Orthorhombic Na2CaCoF7 from first principles

The starting structure is that of Na2MgAlF7 (Ima2), with Al replaced by Co, and Mg replaced by Ca.

Method
VASP relaxed the atoms and the lattice in PBE+U, with PBE PAW potentials (F, Na_pv, Ca_pv, Co), a 520 eV cutoff, Gaussian smearing of 0.05 eV, U = 3.32 eV on Co d and 4×4×4 k-points along the computed cell's own vectors. r2SCAN was run once at that geometry, with no U, from the same starting spins. The spins are collinear and spin–orbit coupling is left out, so no moment has an orbital part. An atom's moment is the part within a sphere round it, so the atoms' moments needn't add up to the cell's. In a test, such moments on V to Ni lay typically 0.2 to 0.4 μB from measured ordered moments. In a test, a search of spin orders like the one below ended with antiparallel spins for three in four known antiferromagnets, and with parallel ones for seven in eight ferromagnets.

Computing times, on virtual CPUs of a shared server
Method | k-points | Work | Runs | Total CPU time
PBE+U (VASP) | 4×4×4 | 1 cell of 22 atoms, relaxed | 10 | 12 h
r2SCAN (VASP) | 4×4×4 | 1 cell of 22 atoms, fixed geometry | 1 | 2.5 h
A total includes any relaxation, mostly from another method's geometry, and further runs for band edges, spin states, other properties or references, whose cells and meshes can differ.

A machine-learned potential finds that the relaxed structure, once disturbed, distorts and gains about 30 meV per atom or more. The PBE+U formation energy is against the pure elements, each relaxed by the same method but with no U on Co. It includes the fitted corrections of Wang et al. (2021) that the Materials Project uses: −0.462 eV for each F and −1.638 eV for each Co. In a test on known compounds, such values lay typically 0.05 eV per atom from measured enthalpies, and over 0.18 in one case of ten. It doesn't show whether the crystal is stable against other compounds.

Results
Net spin moment of the 22-atom cell: PBE+U gives 8.00 μB, r2SCAN gives 8.00 μB
Formation energy: PBE+U gives −3.041 eV/atom
Volume: PBE+U gives 15.05 Å³ per atom

In PBE+U the state given has parallel spins, and a gap at the computed k-points. Its spins started with sizes of 4 μB on Co. The crystal was first relaxed from a start with parallel spins, and one other pattern of signs was then tried at that geometry. The first state is the one given. The other had antiparallel spins that cancel, and lay within 1 meV per atom of Co of it, above or below. So small a difference leaves the true order open. The same was done from low starting moments on Co, which ended 34 meV per atom higher, with no moment on Co. The relaxation kept the symmetry of the atoms and their starting spins. Any distortions of under 0.02 Å were then averaged out.

Structure
The crystal is orthorhombic, Ima2 (No. 46), with a = 11.112 Å, b = 7.579 Å, c = 7.864 Å. These and the sites are of the conventional cell, and the computed one has 22 atoms.

Element | Site | Position | Spin moment in PBE+U (μB) | Spin moment in r2SCAN (μB)
F | 8c | 0.1175, 0.5422, 0.0775 | 0.10 | 0.10
F | 8c | 0.6123, 0.0492, 0.2158 | 0.08 | 0.09
F | 4b | 1/4, 0.5993, 0.3936 | 0.00 | 0.00
F | 8c | 0.0639, 0.2340, 0.3922 | 0.13 | 0.14
Na | 4b | 1/4, 0.3207, 0.2463 | 0.00 | 0.00
Na | 4a | 0, 0, 0.9675 | 0.00 | 0.00
Ca | 4b | 3/4, 0.2469, 0.1453 | 0.02 | 0.01
Co | 4a | 0, 0, 0.4011 | 3.28 | 3.25